Trigonal Al6AsN5 from first principles

This crystal was built from AlN (P63mc) by replacing 16.7% of the N by As in an ordered pattern.

Method
Structure relaxed by r2SCAN in the program VASP. Also run on that structure: the hybrid HSE06 (our DFT code). Relaxed separately: PBEsol (VASP).

Computing times, on virtual CPUs of a shared Intel Xeon server
Method | k-points | One run
r2SCAN (VASP) | 5×5×5 | not given
PBEsol (VASP) | 5×5×5 | not given
PBE0 (our DFT code) | 3×3×3 | 59 s on 1 CPU
HSE06 (our DFT code) | 3×3×3 | 88 s on 1 CPU
RPA@r2SCAN (VASP) | n/a | not given
One run is the wall time to compute the 12-atom cell from scratch, at fixed geometry with those k-points, plus any analysis of its bands, orbitals and charges, which differs between methods. Semilocal runs correct the energies, forces and stresses of HSE06 (our DFT code) for a coarse k-mesh, and a single run's time leaves them out. The RPA's time for a cell covers about twenty starts of its program, on the primitive cell and several k-meshes, which count as one run.

Optical values are for the mean permittivity over polarisations, from direct transitions, broadened by 0.1 eV or more, and lack excitons, local fields and phonons. They have a k-mesh of their own (8×8×8), which can leave them a few per cent off. For HSE06 they come from the transitions of r2SCAN, all moved by the difference between the direct gaps, which can jump by a few tenths of an eV where that gap changes its k-point or its bands. The onset of absorption is not the band gap. In tests on known crystals, it was typically 23% too low in PBEsol and 8% too low in r2SCAN, but 9% too high with the hybrid HSE06. In tests on transparent crystals, the index at 589 nm was typically 11% too high in PBEsol and 6% too high in r2SCAN, and 3 or 4% off with the hybrid HSE06. The HSE06 k-mesh is coarse, which can put its gap about 0.05 eV off.

Structure
The crystal is trigonal (P31m). Its primitive cell in POSCAR format:
Al6AsN5
1.0
0 0 -5.1882
4.8792 2.817 0
4.8792 -2.817 0
As N Al
1 5 6
Direct
0.619 0.3333 0.6667
0.6147 0.6667 0
0.6147 0 0.3333
0.1154 0.3333 0.0228
0.1154 0.6894 0.3106
0.1154 0.9772 0.6667
0.0881 0.3333 0.6667
0.985 0.6667 0
0.985 0 0.3333
0.4791 0.3333 0.0606
0.4791 0.7273 0.2727
0.4791 0.9394 0.6667

Properties
Band gap (eV): r2SCAN gives 3.48, HSE06 gives 3.97, PBEsol gives 2.74
Formation energy (eV/atom): r2SCAN gives −1.334, PBEsol gives −1.184
Volume per atom (Å³): r2SCAN gives 11.89, PBEsol gives 11.94
Onset of strong absorption (10 per μm), in eV: r2SCAN gives 4.51, HSE06 gives 4.98, PBEsol gives 3.80
Reflectance at 589 nm (%): r2SCAN gives 17.0, HSE06 gives 15.9, PBEsol gives 20.4
Refractive index at 589 nm: r2SCAN gives 2.40, HSE06 gives 2.32, PBEsol gives 2.65

In r2SCAN the gap is nearly direct in this ordered cell; the valence edge is mainly N p and As p; the conduction edge is mainly N s and Al s. The cohesive energies that follow leave out zero-point motion and spin-orbit coupling. Auxiliary-field quantum Monte Carlo (AFQMC, in our DFT code with VASP) gives a cohesive energy of 5.36 ± 0.06 eV/atom at the r2SCAN geometry, while PBEsol gives 5.60, r2SCAN gives 5.32, Hartree-Fock gives 3.36 and the RPA on Hartree-Fock's orbitals gives 4.96.

Stability
At 0 K, PBEsol finds no imaginary vibration at the zone centre. Its r2SCAN energy of mixing from AlN and AlAs in the P63mc structure is +181 meV/atom. The RPA's numerical error is about 5 meV per atom in a crystal with a clear gap and 15 in one without, or at times three times that, so it doesn't resolve smaller differences. In RPA@r2SCAN (VASP), at the r2SCAN geometry, this crystal's formation energy from the elements is −1.274 eV/atom.